Relaxed structures: NaZr3O6

In NaZr3O6, a fraction x of the Zr atoms was replaced by Hf. Every composition used one cell of 10 atoms with 3 of these sites, and the atoms and the lattice relaxed.

NaHfZr2O6 (Cm), relaxed in PBEsol (VASP):
{"group": "Cm", "cell": {"a": 14.185, "b": 3.177, "c": 5.586, "beta": 92.08}, "sites": [["Hf", "2a", 0.137, 0, 0.4154], ["Na", "2a", 0.0045, 0, 0.9825], ["O", "2a", 0.0165, 0, 0.6063], ["O", "2a", 0.0561, 0.5, 0.258], ["O", "2a", 0.2003, 0.5, 0.6022], ["O", "2a", 0.204, 0, 0.0961], ["O", "2a", 0.3702, 0, 0.8012], ["O", "2a", 0.3742, 0.5, 0.2474], ["Zr", "2a", 0.2825, 0.5, 0.9357], ["Zr", "2a", 0.4289, 0, 0.4666]]}

NaHf2ZrO6 (Cm), unstable to distortion according to a learned potential, relaxed in PBEsol (VASP):
{"group": "Cm", "cell": {"a": 14.058, "b": 3.169, "c": 5.591, "beta": 90.57}, "sites": [["Hf", "2a", 0.2814, 0.5, 0.938], ["Hf", "2a", 0.4322, 0, 0.457], ["Na", "2a", 0.0153, 0, 0.9793], ["O", "2a", 0.0103, 0, 0.6016], ["O", "2a", 0.0518, 0.5, 0.2495], ["O", "2a", 0.1999, 0.5, 0.6345], ["O", "2a", 0.2057, 0, 0.0806], ["O", "2a", 0.3648, 0, 0.7934], ["O", "2a", 0.3714, 0.5, 0.2596], ["Zr", "2a", 0.1413, 0, 0.4178]]}

NaHf3O6 (Cm), unstable to distortion according to a learned potential, relaxed in PBEsol (VASP):
{"group": "Cm", "cell": {"a": 14.005, "b": 3.164, "c": 5.551, "beta": 91.37}, "sites": [["Hf", "2a", 0.1392, 0, 0.417], ["Hf", "2a", 0.282, 0.5, 0.937], ["Hf", "2a", 0.4304, 0, 0.462], ["Na", "2a", 0.0098, 0, 0.9823], ["O", "2a", 0.0136, 0, 0.6041], ["O", "2a", 0.0549, 0.5, 0.2554], ["O", "2a", 0.2, 0.5, 0.6176], ["O", "2a", 0.2045, 0, 0.0887], ["O", "2a", 0.3669, 0, 0.7954], ["O", "2a", 0.3729, 0.5, 0.2517]]}
